Ta4VFe5B5 (Pmmn)

The starting structure is that of TaCoB (Pmmn), with the Ta on one of its sites replaced by V, and Co replaced by Fe.

VASP relaxed the atoms and the lattice in PBE, with PBE PAW potentials (B, V_pv, Fe_pv, Ta_pv), a 520 eV cutoff, Gaussian smearing of 0.1 eV and 8×2×5 k-points along the computed cell's own vectors. The spins are collinear and spin–orbit coupling is left out, so no moment has an orbital part. An atom's moment is the part within a sphere round it, so the atoms' moments needn't add up to the cell's. In a test, such moments on V to Ni lay typically 0.2 to 0.4 μB from measured ordered moments. In a test, a search of spin orders like the one below ended with antiparallel spins for three in four known antiferromagnets, and with parallel ones for seven in eight ferromagnets.

Computing times, on virtual CPUs of a shared Intel Xeon server
Method | k-points | Work | Runs | Total CPU time
PBE (VASP) | 8×2×5 | 1 cell of 30 atoms, relaxed | 5 | 14 h
A total includes any relaxation, mostly from another method's geometry, and further runs for band edges, spin states, other properties or references, whose cells and meshes can differ.

The PBE formation energy is against the pure elements, each relaxed by the same method, and has no fitted corrections. In a test on known compounds, such values lay typically 0.05 eV per atom from measured enthalpies, and over 0.18 in one case of ten. It doesn't show whether the crystal is stable against other compounds.

Property | Method and value
Net spin moment of the 30-atom cell | PBE gives 5.92 μB
Formation energy | PBE gives −0.579 eV/atom
Volume | PBE gives 10.77 Å³ per atom

In PBE the state given has parallel spins, and no gap or one of under 0.1 eV. Its spins started with sizes of 2.5 μB on V and 3 μB on Fe. The crystal was first relaxed from a start with parallel spins, and two other patterns of signs were then tried at that geometry. The first state is the one given. The nearest other had antiparallel spins that cancel, and lay 2 meV per atom of Fe above it. So small a difference leaves the true order open. The relaxation kept the symmetry of the atoms and their starting spins. Any distortions of under 0.02 Å were then averaged out.

The crystal is orthorhombic, Pmmn (No. 59, origin choice 1), with a = 3.160 Å, b = 17.238 Å, c = 5.931 Å. These and the sites are of the conventional cell, and the computed one has 30 atoms.

Element | Site | Position | Spin moment in PBE (μB)
B | 4e | 0, 0.1979, 0.7629 | −0.01
B | 4e | 0, 0.0951, 0.2713 | −0.01
B | 2b | 0, 1/2, 0.2471 | 0.00
V | 2b | 1/2, 0, 0.3512 | 0.06
Fe | 4e | 0, 0.2253, 0.1419 | 1.50
Fe | 4e | 0, 0.0698, 0.6399 | 0.00
Fe | 2a | 0, 0, 0.0073 | −0.03
Ta | 4e | 0, 0.3230, 0.5324 | 0.01
Ta | 4e | 0, 0.3803, 0.0268 | −0.04